Crystal record: Cd2HgZn5S8 (Cm)

The starting structure is that of ZnS (P6_3mc), with 1/8 of the Zn replaced by Hg and 1/4 of the Zn replaced by Cd in one ordered arrangement.

Method
We optimised the atoms and lattice with plane-wave r2SCAN in our DFT code, keeping the symmetry. For comparison we relaxed it with PBEsol (our DFT code) and the machine-learned potential PET-OMat-S.

Computing times, on virtual CPUs of a shared AMD EPYC server
Method | k-points | One run
r2SCAN (our DFT code) | 7×7×7 | 3.1 min on 4 CPUs
r2SCAN (VASP) | 7×7×7 | not given
PBEsol (our DFT code) | 7×7×7 | 2.8 min on 4 CPUs
r2SCAN-L (VASP) | 7×7×7 | not given
r2SCAN+SOC (our DFT code) | 7×7×7 | 6.6 min on 16 CPUs
HSE06 (our DFT code) | 3×3×3 | 2.5 min on 2 CPUs
PET-OMat-S | n/a | under 1 s on 1 CPU
One run is the wall time to compute the 16-atom cell from scratch, at fixed geometry with those k-points, plus any analysis of its bands, orbitals and charges, which differs between methods. Semilocal runs correct the energies, forces and stresses of HSE06 (our DFT code) for a coarse k-mesh, and a single run's time leaves them out.

The formation energy's elemental references include the S8 molecule.

Structure
Monoclinic, Cm (No. 8), with a = 14.657 Å, b = 3.918 Å, c = 13.718 Å, β = 118.2°
S 2a (0.2005, 0, 0.2693), 2a (0.9380, 0, 0.3106), 2a (0.6858, 0, 0.5068), 2a (0.4282, 0, 0.5384), 2a (0.1949, 0, 0.7485), 2a (0.9364, 0, 0.8075), 2a (0.6771, 0, 0.0215), 2a (0.4380, 0, 0.0454)
Zn 2a (0.7553, 0, 0.2172), 2a (0.5001, 0, 0.4182), 2a (0.2471, 0, 0.4574), 2a (0.7541, 0, 0.7020), 2a (0.4957, 0, 0.9160)
Cd 2a (0.0060, 0, 0.1724), 2a (0.0002, 0, 0.6656)
Hg 2a (0.2425, 0, 0.9532)

Zn has 4 S at 2.30 to 2.40 Å; Cd has 4 S at 2.49 to 2.53 Å; Hg has 4 S at 2.53 to 2.55 Å.

Stability
At 0 K, PBEsol finds no imaginary vibration at the zone centre.

Properties
Method | Formation energy (eV/atom) | Bulk modulus (GPa) | Shear modulus (GPa)
r2SCAN | −0.834 | n/a | n/a
PBEsol | −0.683 | 70 | 26
PET-OMat-S | −0.667 | 61 | 25